Relaxed structures: MoCuAl10

One point defect at a time was put into MoCuAl10: Mo-on-Al antisite (next to 9 Al and 3 Mo); Cu-on-Al antisite (next to 10 Al, 1 Cu and 1 Mo); B interstitial. The perfect cell has 36 atoms. Its lattice was held, and the atoms relaxed.

A neutral Mo-on-Al antisite (next to 9 Al and 3 Mo) in MoCuAl10 (P-1), 36-atom cell, relaxed in r2SCAN:
36
Lattice="-7.3385 -4.2371 -0.0003 -7.3383 4.2369 -0.0009 2.4454 -1.4117 -8.8258" pbc="T T T"
Mo -7.28 -1.449 -8.792
Mo -2.449 -1.354 -8.808
Al -4.892 -0.002 -8.815
Al -0.001 0.002 -8.813
Mo -4.935 2.796 -8.796
Al -3.262 -2.823 -6.654
Al -8.159 -0.003 -6.661
Al -5.677 -4.249 -6.598
Al -8.158 -2.782 -6.581
Al -5.71 -1.457 -6.595
Al -10.606 -1.414 -6.645
Al -0.848 -1.433 -6.602
Al -3.211 0.016 -6.599
Al -5.75 1.446 -6.601
Cu -4.85 -2.864 -4.483
Cu -9.779 -2.775 -4.472
Al -9.782 -0.01 -4.454
Al -4.889 0.009 -4.463
Cu -7.404 1.402 -4.49
Al -7.345 -4.228 -4.445
Al -12.235 -1.404 -4.33
Al -7.316 -1.401 -4.332
Al -2.459 -1.431 -4.333
Al -6.493 -2.875 -2.199
Al -9.016 -1.424 -2.205
Al -4.137 -1.414 -2.205
Al -1.618 0.047 -2.201
Al -11.374 0.052 -2.191
Al -6.489 0.071 -2.226
Al -8.925 1.343 -2.217
Al -4.046 1.375 -2.207
Al -6.599 2.814 -2.214
Mo -4.907 -2.821 -0.056
Al -12.221 -1.393 -0.001
Al -7.325 -1.42 -0.008
Al -2.467 -1.425 -0.008

A neutral Mo-on-Al antisite (next to 9 Al and 3 Mo) in MoCuAl10 (P-1), 36-atom cell, relaxed in PBEsol:
36
Lattice="-7.3831 -4.2627 -0.0002 -7.383 4.2626 -0.0005 2.4606 -1.4205 -8.7681" pbc="T T T"
Mo -7.301 -1.467 -8.722
Mo -2.469 -1.333 -8.748
Al -4.921 0 -8.747
Al -0.005 0.004 -8.747
Mo -4.986 2.802 -8.744
Al -5.702 -4.281 -6.556
Al -3.266 -2.837 -6.63
Al -10.681 -1.416 -6.616
Al -0.866 -1.444 -6.555
Al -8.212 -0.017 -6.631
Al -5.804 1.467 -6.555
Al -8.207 -2.786 -6.528
Al -5.737 -1.487 -6.543
Al -3.212 0.029 -6.547
Cu -4.802 -2.908 -4.473
Cu -7.487 1.368 -4.475
Al -7.392 -4.255 -4.421
Cu -9.871 -2.741 -4.439
Al -9.834 -0.016 -4.428
Al -4.916 0.013 -4.446
Al -12.311 -1.401 -4.291
Al -7.346 -1.423 -4.289
Al -2.478 -1.444 -4.289
Al -6.526 -2.915 -2.181
Al -9.076 -1.435 -2.185
Al -4.192 -1.416 -2.183
Al -11.422 0.075 -2.163
Al -6.517 0.084 -2.215
Al -1.636 0.054 -2.188
Al -8.966 1.333 -2.197
Al -4.072 1.389 -2.193
Al -6.654 2.83 -2.203
Mo -4.942 -2.842 -0.064
Al -12.293 -1.377 -0.003
Al -7.351 -1.437 -0.014
Al -2.507 -1.445 -0.014

A neutral Cu-on-Al antisite (next to 10 Al, 1 Cu and 1 Mo) in MoCuAl10 (P-1), 36-atom cell, relaxed in r2SCAN:
36
Lattice="-7.3385 -4.2371 -0.0003 -7.3383 4.2369 -0.0009 2.4454 -1.4117 -8.8258" pbc="T T T"
Al -7.325 -4.24 -8.815
Al -9.776 0.005 -8.823
Mo -2.395 -1.405 -8.738
Al -5.648 -4.23 -6.64
Al -8.182 -2.765 -6.6
Al -3.281 -2.782 -6.608
Al -0.814 -1.458 -6.574
Al -10.624 -1.445 -6.628
Al -5.724 -1.447 -6.629
Al -8.104 -0.006 -6.621
Al -3.204 0.011 -6.582
Al -5.708 1.447 -6.644
Al -7.343 -4.224 -4.476
Al -9.806 0.004 -4.489
Al -4.934 0.018 -4.455
Cu -4.939 -2.82 -4.446
Al -12.224 -1.388 -4.359
Cu -7.314 1.393 -4.447
Cu -2.51 1.42 -4.372
Al -7.343 -1.359 -4.306
Al -2.486 -1.426 -4.298
Cu -6.519 0.024 -2.26
Al -6.509 -2.864 -2.218
Al -9.036 -1.43 -2.208
Al -4.227 -1.364 -2.183
Al -1.609 0.028 -2.209
Al -11.387 0.074 -2.21
Al -8.89 1.313 -2.229
Al -4.124 1.34 -2.181
Al -6.56 2.772 -2.238
Al -7.289 -1.374 -0.062
Al -12.219 -1.409 -0.005
Mo -14.656 0.001 -0.026
Mo -9.768 -0.007 -0.005
Al -7.278 1.375 -0.044
Al -9.761 2.804 -0.021

A neutral Cu-on-Al antisite (next to 10 Al, 1 Cu and 1 Mo) in MoCuAl10 (P-1), 36-atom cell, relaxed in PBEsol:
36
Lattice="-7.3831 -4.2627 -0.0002 -7.383 4.2626 -0.0005 2.4606 -1.4205 -8.7681" pbc="T T T"
Al -2.453 -4.256 -8.762
Al -7.368 -4.269 -8.749
Mo -2.405 -1.41 -8.676
Al -5.666 -4.252 -6.602
Al -3.301 -2.792 -6.563
Al -10.698 -1.461 -6.583
Al -5.76 -1.467 -6.59
Al -8.141 -0.014 -6.579
Al -5.744 1.465 -6.61
Al -8.238 -2.759 -6.544
Al -0.827 -1.483 -6.526
Al -3.208 0.007 -6.535
Al -7.395 -4.246 -4.463
Al -9.857 -0.005 -4.47
Cu -4.974 -2.83 -4.416
Al -4.974 0.022 -4.435
Cu -7.295 1.406 -4.428
Al -12.299 -1.374 -4.319
Al -7.379 -1.35 -4.256
Cu -2.632 1.394 -4.326
Al -2.513 -1.452 -4.245
Al -6.558 -2.903 -2.209
Al -9.11 -1.454 -2.203
Al -4.298 -1.363 -2.169
Al -1.613 0.028 -2.195
Al -11.439 0.101 -2.197
Cu -6.529 0.06 -2.242
Al -8.909 1.287 -2.224
Al -4.158 1.344 -2.156
Al -6.602 2.793 -2.22
Al -7.326 -1.373 -0.079
Al -12.286 -1.41 -0.003
Mo -14.739 -0.001 -0.025
Mo -9.821 -0.009 -0.01
Al -7.31 1.38 -0.042
Al -9.822 2.813 -0.034

A neutral B interstitial in MoCuAl10 (P-1), 36-atom cell, relaxed in r2SCAN:
37
Lattice="-7.3385 -4.2371 -0.0003 -7.3383 4.2369 -0.0009 2.4454 -1.4117 -8.8258" pbc="T T T"
Mo -7.359 -1.449 -8.814
Mo 2.405 -1.414 -8.823
Al -9.824 -0.016 -8.805
Al -7.34 1.396 -8.819
Al -5.742 -4.231 -6.679
Al -8.225 -2.792 -6.666
Al -5.813 -1.429 -6.661
Al -0.882 -1.416 -6.685
Al -8.155 -0.039 -6.659
Al -3.239 0.023 -6.661
Al -3.355 -2.768 -6.619
Al -10.66 -1.466 -6.631
Al -5.793 1.461 -6.428
Cu -7.832 1.438 -4.629
Cu -5.015 -2.754 -4.463
Al -4.792 -0.2 -4.527
Al -9.799 -0.036 -4.481
Al -0.034 -0.002 -4.517
Cu -9.607 -2.862 -4.395
Al -7.382 -1.438 -4.355
Al -12.141 -1.129 -4.397
Al -2.484 -1.377 -4.339
B -5.895 1.429 -3.81
Al -4.175 1.383 -2.293
Al -6.495 -2.895 -2.209
Al -9.046 -1.418 -2.209
Al -4.115 -1.441 -2.167
Al -11.386 0.04 -2.156
Al -1.624 0.033 -2.199
Al -6.533 0.06 -2.208
Al -9.003 1.366 -2.189
Al -6.607 2.813 -2.25
Al -4.932 2.81 -0.06
Al -7.37 -1.407 -0.017
Mo -4.917 -0.041 -0.004
Al -7.383 1.421 -0.021
Al -2.508 1.407 -0.042

A neutral B interstitial in MoCuAl10 (P-1), 36-atom cell, relaxed in PBEsol:
37
Lattice="-7.3831 -4.2627 -0.0002 -7.383 4.2626 -0.0005 2.4606 -1.4205 -8.7681" pbc="T T T"
Mo -7.395 -1.463 -8.759
Al -7.378 1.396 -8.755
Al -9.88 -0.016 -8.735
Mo -4.958 2.822 -8.732
Al -5.774 -4.246 -6.64
Al -8.281 -2.803 -6.619
Al -3.38 -2.768 -6.577
Al -10.723 -1.48 -6.576
Al -5.853 -1.435 -6.624
Al -0.901 -1.434 -6.649
Al -8.191 -0.05 -6.61
Al -3.247 0.021 -6.632
Al -5.842 1.486 -6.334
Cu -7.89 1.452 -4.586
Cu -5.123 -2.747 -4.461
Al -4.809 -0.204 -4.506
Al -9.85 -0.041 -4.462
Al -0.037 -0.014 -4.488
Al -12.206 -1.089 -4.354
Cu -9.648 -2.91 -4.34
Al -7.432 -1.452 -4.308
Al -2.5 -1.386 -4.304
B -5.927 1.462 -3.843
Al -4.195 1.389 -2.296
Al -6.529 -2.942 -2.18
Al -4.151 -1.454 -2.16
Al -9.11 -1.434 -2.193
Al -1.62 0.029 -2.163
Al -6.567 0.078 -2.217
Al -9.057 1.365 -2.177
Al -6.656 2.826 -2.236
Al -11.439 0.049 -2.135
Al -4.958 2.828 -0.069
Al -7.408 -1.416 -0.029
Mo -4.941 -0.044 -0.026
Al -7.426 1.428 -0.023
Al -2.524 1.413 -0.039
